Relaxed structures: InAl2

In InAl2, a fraction x of the In atoms was replaced by Pb. Every composition used one cell of 12 atoms with 4 of these sites, and the atoms and the lattice relaxed.

InAl2 (P-3m1), relaxed in PBE (VASP):
{"group": "P-3m1", "cell": {"a": 3.098, "c": 7.351}, "sites": [["Al", "2d", "1/3", "2/3", 0.648], ["In", "1a", 0, 0, 0]]}

InAl2 (P-3m1), relaxed in LDA (CP2K):
{"group": "P-3m1", "cell": {"a": 3.033, "c": 7.17}, "sites": [["Al", "2d", "1/3", "2/3", 0.6495], ["In", "1a", 0, 0, 0]]}

In3PbAl8 (P-3m1), unstable to distortion according to a learned potential, relaxed in LDA (CP2K):
{"group": "P-3m1", "cell": {"a": 6.162, "c": 7.147}, "sites": [["Al", "2d", "1/3", "2/3", 0.6561], ["Al", "6i", 0.1718, 0.3436, 0.3559], ["In", "3e", 0, 0.5, 0], ["Pb", "1a", 0, 0, 0]]}

InPbAl4 (P2/m), relaxed in PBE (VASP):
{"group": "P2/m", "cell": {"a": 5.536, "b": 3.23, "c": 7.295, "beta": 90.07}, "sites": [["Al", "2m", 0.3494, 0, 0.6524], ["Al", "2n", 0.1795, 0.5, 0.3641], ["In", "1e", 0.5, 0.5, 0], ["Pb", "1a", 0, 0, 0]]}

InPbAl4 (P2/m), relaxed in LDA (CP2K):
{"group": "P2/m", "cell": {"a": 5.393, "b": 3.15, "c": 7.113, "beta": 90.1}, "sites": [["Al", "2m", 0.3467, 0, 0.6531], ["Al", "2n", 0.1778, 0.5, 0.3608], ["In", "1e", 0.5, 0.5, 0], ["Pb", "1a", 0, 0, 0]]}

InPb3Al8 (P-3m1), unstable to distortion according to a learned potential, relaxed in LDA (CP2K):
{"group": "P-3m1", "cell": {"a": 6.292, "c": 7.223}, "sites": [["Al", "2d", "1/3", "2/3", 0.6352], ["Al", "6i", 0.163, 0.3259, 0.3544], ["In", "1a", 0, 0, 0], ["Pb", "3e", 0, 0.5, 0]]}

PbAl2 (P-3m1), relaxed in PBE (VASP):
{"group": "P-3m1", "cell": {"a": 3.261, "c": 7.467}, "sites": [["Al", "2d", "1/3", "2/3", 0.6391], ["Pb", "1a", 0, 0, 0]]}

PbAl2 (P-3m1), relaxed in LDA (CP2K):
{"group": "P-3m1", "cell": {"a": 3.176, "c": 7.26}, "sites": [["Al", "2d", "1/3", "2/3", 0.6414], ["Pb", "1a", 0, 0, 0]]}
